Relaxed structures: ScInN2

In ScInN2, every In atom was replaced by Al or Ga. Each began in the structure of ScInN2, and the atoms and the lattice relaxed within its symmetry.

ScAlN2 (R-3m), relaxed in PBE (VASP):
{"group": "R-3m", "cell": {"a": 3.049, "c": 29.811}, "sites": [["Al", "6c", 0, 0, 0.1274], ["N", "3a", 0, 0, 0], ["N", "3b", 0, 0, 0.5], ["N", "6c", 0, 0, 0.2438], ["Sc", "6c", 0, 0, 0.3781]]}

ScGaN2 (R-3m), unstable to distortion according to a learned potential, relaxed in PBE (VASP):
{"group": "R-3m", "cell": {"a": 3.128, "c": 30.214}, "sites": [["Ga", "6c", 0, 0, 0.126], ["N", "3a", 0, 0, 0], ["N", "3b", 0, 0, 0.5], ["N", "6c", 0, 0, 0.2469], ["Sc", "6c", 0, 0, 0.377]]}

ScGaN2 (R-3m), held on the lattice of ScInN2, relaxed in PBE (VASP):
{"group": "R-3m", "cell": {"a": 3.272, "c": 31.787}, "sites": [["Ga", "6c", 0, 0, 0.1256], ["N", "3a", 0, 0, 0], ["N", "3b", 0, 0, 0.5], ["N", "6c", 0, 0, 0.2479], ["Sc", "6c", 0, 0, 0.3766]]}
